Relaxed structures: Cd3Mg3Se5Te

In Cd3Mg3Se5Te, every Cd atom was replaced by Sn, Hg or Pb. Each began in the structure of Cd3Mg3Se5Te, and the atoms and the lattice relaxed within its symmetry.

Cd3Mg3Se5Te (P3m1), relaxed in CAM-B3LYP (VASP):
{"group": "P3m1", "cell": {"a": 4.331, "c": 21.204}, "sites": [["Cd", "1b", "1/3", "2/3", 0.0085], ["Cd", "1b", "1/3", "2/3", 0.66], ["Cd", "1c", "2/3", "1/3", 0.4916], ["Mg", "1b", "1/3", "2/3", 0.3274], ["Mg", "1c", "2/3", "1/3", 0.17], ["Mg", "1c", "2/3", "1/3", 0.8439], ["Se", "1b", "1/3", "2/3", 0.134], ["Se", "1b", "1/3", "2/3", 0.4488], ["Se", "1c", "2/3", "1/3", 0.2911], ["Se", "1c", "2/3", "1/3", 0.6172], ["Se", "1c", "2/3", "1/3", 0.9654], ["Te", "1b", "1/3", "2/3", 0.7937]]}

Cd3Mg3Se5Te (P3m1), relaxed in HSE06 (our DFT code):
{"group": "P3m1", "cell": {"a": 4.345, "c": 21.142}, "sites": [["Cd", "1b", "1/3", "2/3", 0.0085], ["Cd", "1b", "1/3", "2/3", 0.6591], ["Cd", "1c", "2/3", "1/3", 0.4912], ["Mg", "1b", "1/3", "2/3", 0.3271], ["Mg", "1c", "2/3", "1/3", 0.1697], ["Mg", "1c", "2/3", "1/3", 0.8442], ["Se", "1b", "1/3", "2/3", 0.1343], ["Se", "1b", "1/3", "2/3", 0.4493], ["Se", "1c", "2/3", "1/3", 0.2916], ["Se", "1c", "2/3", "1/3", 0.6172], ["Se", "1c", "2/3", "1/3", 0.9663], ["Te", "1b", "1/3", "2/3", 0.7933]]}

Sn3Mg3Se5Te (P3m1), unstable to distortion according to a learned potential, relaxed in PBEsol (our DFT code):
{"group": "P3m1", "cell": {"a": 4.322, "c": 23.726}, "sites": [["Mg", "1b", "1/3", "2/3", 0.314], ["Mg", "1c", "2/3", "1/3", 0.1797], ["Mg", "1c", "2/3", "1/3", 0.8502], ["Se", "1b", "1/3", "2/3", 0.1497], ["Se", "1b", "1/3", "2/3", 0.4263], ["Se", "1c", "2/3", "1/3", 0.2895], ["Se", "1c", "2/3", "1/3", 0.6099], ["Se", "1c", "2/3", "1/3", 0.961], ["Sn", "1b", "1/3", "2/3", 0.0173], ["Sn", "1b", "1/3", "2/3", 0.6677], ["Sn", "1c", "2/3", "1/3", 0.4815], ["Te", "1b", "1/3", "2/3", 0.8049]]}

Sn3Mg3Se5Te (P3m1), unstable to distortion according to a learned potential, relaxed in CAM-B3LYP (VASP):
{"group": "P3m1", "cell": {"a": 4.294, "c": 25.071}, "sites": [["Mg", "1b", "1/3", "2/3", 0.3086], ["Mg", "1c", "2/3", "1/3", 0.1823], ["Mg", "1c", "2/3", "1/3", 0.8522], ["Se", "1b", "1/3", "2/3", 0.1566], ["Se", "1b", "1/3", "2/3", 0.4197], ["Se", "1c", "2/3", "1/3", 0.2891], ["Se", "1c", "2/3", "1/3", 0.6114], ["Se", "1c", "2/3", "1/3", 0.9618], ["Sn", "1b", "1/3", "2/3", 0.0164], ["Sn", "1b", "1/3", "2/3", 0.6668], ["Sn", "1c", "2/3", "1/3", 0.4739], ["Te", "1b", "1/3", "2/3", 0.8129]]}

Sn3Mg3Se5Te (P3m1), unstable to distortion according to a learned potential, relaxed in HSE06 (our DFT code):
{"group": "P3m1", "cell": {"a": 4.329, "c": 24.276}, "sites": [["Mg", "1b", "1/3", "2/3", 0.3115], ["Mg", "1c", "2/3", "1/3", 0.1809], ["Mg", "1c", "2/3", "1/3", 0.851], ["Se", "1b", "1/3", "2/3", 0.1525], ["Se", "1b", "1/3", "2/3", 0.4234], ["Se", "1c", "2/3", "1/3", 0.2894], ["Se", "1c", "2/3", "1/3", 0.6108], ["Se", "1c", "2/3", "1/3", 0.9613], ["Sn", "1b", "1/3", "2/3", 0.0169], ["Sn", "1b", "1/3", "2/3", 0.6674], ["Sn", "1c", "2/3", "1/3", 0.4782], ["Te", "1b", "1/3", "2/3", 0.8083]]}

Hg3Mg3Se5Te (P3m1), relaxed in r2SCAN (our DFT code):
{"group": "P3m1", "cell": {"a": 4.356, "c": 21.211}, "sites": [["Hg", "1b", "1/3", "2/3", 0.0094], ["Hg", "1b", "1/3", "2/3", 0.6606], ["Hg", "1c", "2/3", "1/3", 0.491], ["Mg", "1b", "1/3", "2/3", 0.326], ["Mg", "1c", "2/3", "1/3", 0.1696], ["Mg", "1c", "2/3", "1/3", 0.8439], ["Se", "1b", "1/3", "2/3", 0.1356], ["Se", "1b", "1/3", "2/3", 0.4479], ["Se", "1c", "2/3", "1/3", 0.291], ["Se", "1c", "2/3", "1/3", 0.617], ["Se", "1c", "2/3", "1/3", 0.9657], ["Te", "1b", "1/3", "2/3", 0.794]]}

Hg3Mg3Se5Te (P3m1), relaxed in PBEsol (our DFT code):
{"group": "P3m1", "cell": {"a": 4.337, "c": 21.062}, "sites": [["Hg", "1b", "1/3", "2/3", 0.0091], ["Hg", "1b", "1/3", "2/3", 0.6597], ["Hg", "1c", "2/3", "1/3", 0.4907], ["Mg", "1b", "1/3", "2/3", 0.326], ["Mg", "1c", "2/3", "1/3", 0.1693], ["Mg", "1c", "2/3", "1/3", 0.8443], ["Se", "1b", "1/3", "2/3", 0.1354], ["Se", "1b", "1/3", "2/3", 0.4491], ["Se", "1c", "2/3", "1/3", 0.2915], ["Se", "1c", "2/3", "1/3", 0.617], ["Se", "1c", "2/3", "1/3", 0.9668], ["Te", "1b", "1/3", "2/3", 0.793]]}

Hg3Mg3Se5Te (P3m1), relaxed in CAM-B3LYP (VASP):
{"group": "P3m1", "cell": {"a": 4.347, "c": 21.27}, "sites": [["Hg", "1b", "1/3", "2/3", 0.0091], ["Hg", "1b", "1/3", "2/3", 0.6613], ["Hg", "1c", "2/3", "1/3", 0.4915], ["Mg", "1b", "1/3", "2/3", 0.3265], ["Mg", "1c", "2/3", "1/3", 0.1699], ["Mg", "1c", "2/3", "1/3", 0.8435], ["Se", "1b", "1/3", "2/3", 0.1349], ["Se", "1b", "1/3", "2/3", 0.4478], ["Se", "1c", "2/3", "1/3", 0.2906], ["Se", "1c", "2/3", "1/3", 0.6174], ["Se", "1c", "2/3", "1/3", 0.9649], ["Te", "1b", "1/3", "2/3", 0.7943]]}

Hg3Mg3Se5Te (P3m1), relaxed in HSE06 (our DFT code):
{"group": "P3m1", "cell": {"a": 4.357, "c": 21.19}, "sites": [["Hg", "1b", "1/3", "2/3", 0.009], ["Hg", "1b", "1/3", "2/3", 0.6603], ["Hg", "1c", "2/3", "1/3", 0.491], ["Mg", "1b", "1/3", "2/3", 0.3263], ["Mg", "1c", "2/3", "1/3", 0.1696], ["Mg", "1c", "2/3", "1/3", 0.8438], ["Se", "1b", "1/3", "2/3", 0.1351], ["Se", "1b", "1/3", "2/3", 0.4485], ["Se", "1c", "2/3", "1/3", 0.2911], ["Se", "1c", "2/3", "1/3", 0.6173], ["Se", "1c", "2/3", "1/3", 0.966], ["Te", "1b", "1/3", "2/3", 0.7937]]}

Pb3Mg3Se5Te (P3m1), unstable to distortion according to a learned potential, relaxed in r2SCAN (our DFT code):
{"group": "P3m1", "cell": {"a": 4.394, "c": 24.028}, "sites": [["Mg", "1b", "1/3", "2/3", 0.312], ["Mg", "1c", "2/3", "1/3", 0.1802], ["Mg", "1c", "2/3", "1/3", 0.8511], ["Pb", "1b", "1/3", "2/3", 0.0179], ["Pb", "1b", "1/3", "2/3", 0.6688], ["Pb", "1c", "2/3", "1/3", 0.4793], ["Se", "1b", "1/3", "2/3", 0.1515], ["Se", "1b", "1/3", "2/3", 0.4224], ["Se", "1c", "2/3", "1/3", 0.2886], ["Se", "1c", "2/3", "1/3", 0.6102], ["Se", "1c", "2/3", "1/3", 0.9606], ["Te", "1b", "1/3", "2/3", 0.809]]}

Pb3Mg3Se5Te (P3m1), unstable to distortion according to a learned potential, relaxed in PBEsol (our DFT code):
{"group": "P3m1", "cell": {"a": 4.391, "c": 23.634}, "sites": [["Mg", "1b", "1/3", "2/3", 0.312], ["Mg", "1c", "2/3", "1/3", 0.1798], ["Mg", "1c", "2/3", "1/3", 0.8506], ["Pb", "1b", "1/3", "2/3", 0.0182], ["Pb", "1b", "1/3", "2/3", 0.6684], ["Pb", "1c", "2/3", "1/3", 0.4802], ["Se", "1b", "1/3", "2/3", 0.151], ["Se", "1b", "1/3", "2/3", 0.4238], ["Se", "1c", "2/3", "1/3", 0.2892], ["Se", "1c", "2/3", "1/3", 0.6098], ["Se", "1c", "2/3", "1/3", 0.9613], ["Te", "1b", "1/3", "2/3", 0.8075]]}

Pb3Mg3Se5Te (P3m1), unstable to distortion according to a learned potential, relaxed in HSE06 (our DFT code):
{"group": "P3m1", "cell": {"a": 4.413, "c": 23.956}, "sites": [["Mg", "1b", "1/3", "2/3", 0.3115], ["Mg", "1c", "2/3", "1/3", 0.1804], ["Mg", "1c", "2/3", "1/3", 0.8509], ["Pb", "1b", "1/3", "2/3", 0.0175], ["Pb", "1b", "1/3", "2/3", 0.6683], ["Pb", "1c", "2/3", "1/3", 0.4787], ["Se", "1b", "1/3", "2/3", 0.1519], ["Se", "1b", "1/3", "2/3", 0.4227], ["Se", "1c", "2/3", "1/3", 0.289], ["Se", "1c", "2/3", "1/3", 0.6103], ["Se", "1c", "2/3", "1/3", 0.9611], ["Te", "1b", "1/3", "2/3", 0.8093]]}

Pb3Mg3Se5Te (P3m1), held on the lattice of Cd3Mg3Se5Te, relaxed in r2SCAN (our DFT code):
{"group": "P3m1", "cell": {"a": 4.338, "c": 21.138}, "sites": [["Mg", "1b", "1/3", "2/3", 0.2988], ["Mg", "1c", "2/3", "1/3", 0.179], ["Mg", "1c", "2/3", "1/3", 0.8488], ["Pb", "1b", "1/3", "2/3", 0.0209], ["Pb", "1b", "1/3", "2/3", 0.6685], ["Pb", "1c", "2/3", "1/3", 0.4747], ["Se", "1b", "1/3", "2/3", 0.1593], ["Se", "1b", "1/3", "2/3", 0.4187], ["Se", "1c", "2/3", "1/3", 0.2949], ["Se", "1c", "2/3", "1/3", 0.6094], ["Se", "1c", "2/3", "1/3", 0.9653], ["Te", "1b", "1/3", "2/3", 0.8134]]}

Pb3Mg3Se5Te (P3m1), held on the lattice of Cd3Mg3Se5Te, relaxed in PBEsol (our DFT code):
{"group": "P3m1", "cell": {"a": 4.314, "c": 21.002}, "sites": [["Mg", "1b", "1/3", "2/3", 0.2968], ["Mg", "1c", "2/3", "1/3", 0.1802], ["Mg", "1c", "2/3", "1/3", 0.8488], ["Pb", "1b", "1/3", "2/3", 0.0218], ["Pb", "1b", "1/3", "2/3", 0.668], ["Pb", "1c", "2/3", "1/3", 0.4742], ["Se", "1b", "1/3", "2/3", 0.16], ["Se", "1b", "1/3", "2/3", 0.4181], ["Se", "1c", "2/3", "1/3", 0.2974], ["Se", "1c", "2/3", "1/3", 0.6083], ["Se", "1c", "2/3", "1/3", 0.9659], ["Te", "1b", "1/3", "2/3", 0.8122]]}

Pb3Mg3Se5Te (P3m1), held on the lattice of Cd3Mg3Se5Te, relaxed in CAM-B3LYP (VASP):
{"group": "P3m1", "cell": {"a": 4.33, "c": 21.207}, "sites": [["Mg", "1b", "1/3", "2/3", 0.3008], ["Mg", "1c", "2/3", "1/3", 0.1785], ["Mg", "1c", "2/3", "1/3", 0.8484], ["Pb", "1b", "1/3", "2/3", 0.0197], ["Pb", "1b", "1/3", "2/3", 0.6691], ["Pb", "1c", "2/3", "1/3", 0.4752], ["Se", "1b", "1/3", "2/3", 0.158], ["Se", "1b", "1/3", "2/3", 0.4192], ["Se", "1c", "2/3", "1/3", 0.2931], ["Se", "1c", "2/3", "1/3", 0.6108], ["Se", "1c", "2/3", "1/3", 0.9643], ["Te", "1b", "1/3", "2/3", 0.8144]]}

Pb3Mg3Se5Te (P3m1), held on the lattice of Cd3Mg3Se5Te, relaxed in HSE06 (our DFT code):
{"group": "P3m1", "cell": {"a": 4.344, "c": 21.145}, "sites": [["Mg", "1b", "1/3", "2/3", 0.2988], ["Mg", "1c", "2/3", "1/3", 0.1793], ["Mg", "1c", "2/3", "1/3", 0.8487], ["Pb", "1b", "1/3", "2/3", 0.0204], ["Pb", "1b", "1/3", "2/3", 0.6683], ["Pb", "1c", "2/3", "1/3", 0.4744], ["Se", "1b", "1/3", "2/3", 0.159], ["Se", "1b", "1/3", "2/3", 0.4189], ["Se", "1c", "2/3", "1/3", 0.2952], ["Se", "1c", "2/3", "1/3", 0.6097], ["Se", "1c", "2/3", "1/3", 0.9655], ["Te", "1b", "1/3", "2/3", 0.8135]]}
